Relaxed structures: Y2CoPdC

Biaxial strain was applied to Y2CoPdC in the (001) plane. Positive strain is tensile. Indices refer to the conventional cell of the ordered crystal (P4/mmm). The atoms and the rest of the lattice relaxed, so that the only stress is the imposed one.

Y2CoPdC (P4/mmm), relaxed in PBEsol (VASP):
{"group": "P4/mmm", "cell": {"a": 4.909, "c": 3.557}, "sites": [["C", "1b", 0, 0, 0.5], ["Co", "1a", 0, 0, 0], ["Pd", "1c", 0.5, 0.5, 0], ["Y", "2e", 0, 0.5, 0.5]]}

Y2CoPdC (P4/mmm), relaxed in BEEF-vdW (VASP):
{"group": "P4/mmm", "cell": {"a": 4.983, "c": 3.612}, "sites": [["C", "1b", 0, 0, 0.5], ["Co", "1a", 0, 0, 0], ["Pd", "1c", 0.5, 0.5, 0], ["Y", "2e", 0, 0.5, 0.5]]}

Y2CoPdC (P4/mmm), -1% biaxial strain in the (001) plane, relaxed in r2SCAN (VASP):
{"group": "P4/mmm", "cell": {"a": 4.918, "c": 3.58}, "sites": [["C", "1b", 0, 0, 0.5], ["Co", "1a", 0, 0, 0], ["Pd", "1c", 0.5, 0.5, 0], ["Y", "2e", 0, 0.5, 0.5]]}

Y2CoPdC (P4/mmm), -1% biaxial strain in the (001) plane, relaxed in PBEsol (VASP):
{"group": "P4/mmm", "cell": {"a": 4.86, "c": 3.567}, "sites": [["C", "1b", 0, 0, 0.5], ["Co", "1a", 0, 0, 0], ["Pd", "1c", 0.5, 0.5, 0], ["Y", "2e", 0, 0.5, 0.5]]}

Y2CoPdC (P4/mmm), -1% biaxial strain in the (001) plane, relaxed in BEEF-vdW (VASP):
{"group": "P4/mmm", "cell": {"a": 4.933, "c": 3.623}, "sites": [["C", "1b", 0, 0, 0.5], ["Co", "1a", 0, 0, 0], ["Pd", "1c", 0.5, 0.5, 0], ["Y", "2e", 0, 0.5, 0.5]]}

Y2CoPdC (P4/mmm), +1% biaxial strain in the (001) plane, relaxed in r2SCAN (VASP):
{"group": "P4/mmm", "cell": {"a": 5.017, "c": 3.562}, "sites": [["C", "1b", 0, 0, 0.5], ["Co", "1a", 0, 0, 0], ["Pd", "1c", 0.5, 0.5, 0], ["Y", "2e", 0, 0.5, 0.5]]}

Y2CoPdC (P4/mmm), +1% biaxial strain in the (001) plane, relaxed in PBEsol (VASP):
{"group": "P4/mmm", "cell": {"a": 4.959, "c": 3.548}, "sites": [["C", "1b", 0, 0, 0.5], ["Co", "1a", 0, 0, 0], ["Pd", "1c", 0.5, 0.5, 0], ["Y", "2e", 0, 0.5, 0.5]]}

Y2CoPdC (P4/mmm), +1% biaxial strain in the (001) plane, relaxed in BEEF-vdW (VASP):
{"group": "P4/mmm", "cell": {"a": 5.033, "c": 3.603}, "sites": [["C", "1b", 0, 0, 0.5], ["Co", "1a", 0, 0, 0], ["Pd", "1c", 0.5, 0.5, 0], ["Y", "2e", 0, 0.5, 0.5]]}

Y2CoPdC (P4/mmm), +2% biaxial strain in the (001) plane, relaxed in r2SCAN (VASP):
{"group": "P4/mmm", "cell": {"a": 5.067, "c": 3.554}, "sites": [["C", "1b", 0, 0, 0.5], ["Co", "1a", 0, 0, 0], ["Pd", "1c", 0.5, 0.5, 0], ["Y", "2e", 0, 0.5, 0.5]]}

Y2CoPdC (P4/mmm), +2% biaxial strain in the (001) plane, relaxed in PBEsol (VASP):
{"group": "P4/mmm", "cell": {"a": 5.008, "c": 3.54}, "sites": [["C", "1b", 0, 0, 0.5], ["Co", "1a", 0, 0, 0], ["Pd", "1c", 0.5, 0.5, 0], ["Y", "2e", 0, 0.5, 0.5]]}

Y2CoPdC (P4/mmm), +2% biaxial strain in the (001) plane, relaxed in BEEF-vdW (VASP):
{"group": "P4/mmm", "cell": {"a": 5.083, "c": 3.594}, "sites": [["C", "1b", 0, 0, 0.5], ["Co", "1a", 0, 0, 0], ["Pd", "1c", 0.5, 0.5, 0], ["Y", "2e", 0, 0.5, 0.5]]}

Y2CoPdC (P4/mmm), +2% biaxial strain in the (001) plane, other dimensions held, relaxed in r2SCAN (VASP):
{"group": "P4/mmm", "cell": {"a": 5.067, "c": 3.571}, "sites": [["C", "1b", 0, 0, 0.5], ["Co", "1a", 0, 0, 0], ["Pd", "1c", 0.5, 0.5, 0], ["Y", "2e", 0, 0.5, 0.5]]}

Y2CoPdC (P4/mmm), +2% biaxial strain in the (001) plane, other dimensions held, relaxed in PBEsol (VASP):
{"group": "P4/mmm", "cell": {"a": 5.008, "c": 3.557}, "sites": [["C", "1b", 0, 0, 0.5], ["Co", "1a", 0, 0, 0], ["Pd", "1c", 0.5, 0.5, 0], ["Y", "2e", 0, 0.5, 0.5]]}

Y2CoPdC (P4/mmm), +2% biaxial strain in the (001) plane, other dimensions held, relaxed in BEEF-vdW (VASP):
{"group": "P4/mmm", "cell": {"a": 5.083, "c": 3.612}, "sites": [["C", "1b", 0, 0, 0.5], ["Co", "1a", 0, 0, 0], ["Pd", "1c", 0.5, 0.5, 0], ["Y", "2e", 0, 0.5, 0.5]]}
